Relaxed structures: GaAl2P2As

In GaAl2P2As, every P atom was replaced by N or Sb. Each began in the structure of GaAl2P2As, and the atoms and the lattice relaxed within its symmetry.

GaAl2P2As (Cm), relaxed in PBEsol (Quantum ESPRESSO):
{"group": "Cm", "cell": {"a": 17.003, "b": 3.914, "c": 7.83, "beta": 103.33}, "sites": [["Al", "2a", 0.1668, 0.5, 0.3323], ["Al", "2a", 0.1701, 0.5, 0.836], ["Al", "2a", 0.3309, 0, 0.1609], ["Al", "2a", 0.3322, 0, 0.671], ["As", "2a", 0.0836, 0, 0.7943], ["As", "2a", 0.4162, 0, 0.4563], ["Ga", "2a", 0.0028, 0, 0.4948], ["Ga", "2a", 0.4973, 0.5, 0.0049], ["P", "2a", 0.0847, 0, 0.2895], ["P", "2a", 0.25, 0.5, 0.6243], ["P", "2a", 0.25, 0.5, 0.1258], ["P", "2a", 0.4153, 0, 0.9599]]}

GaAl2Sb2As (Cm), relaxed in PBEsol (Quantum ESPRESSO):
{"group": "Cm", "cell": {"a": 18.414, "b": 4.239, "c": 8.481, "beta": 103.32}, "sites": [["Al", "2a", 0.1607, 0.5, 0.819], ["Al", "2a", 0.1636, 0.5, 0.3415], ["Al", "2a", 0.3345, 0, 0.6653], ["Al", "2a", 0.3411, 0, 0.1724], ["As", "2a", 0.0819, 0.5, 0.5357], ["As", "2a", 0.4179, 0.5, 0.214], ["Ga", "2a", 0.0044, 0, 0.4911], ["Ga", "2a", 0.4953, 0.5, 0.0109], ["Sb", "2a", 0.0804, 0.5, 0.0438], ["Sb", "2a", 0.2498, 0, 0.8763], ["Sb", "2a", 0.2501, 0, 0.3729], ["Sb", "2a", 0.4204, 0.5, 0.707]]}
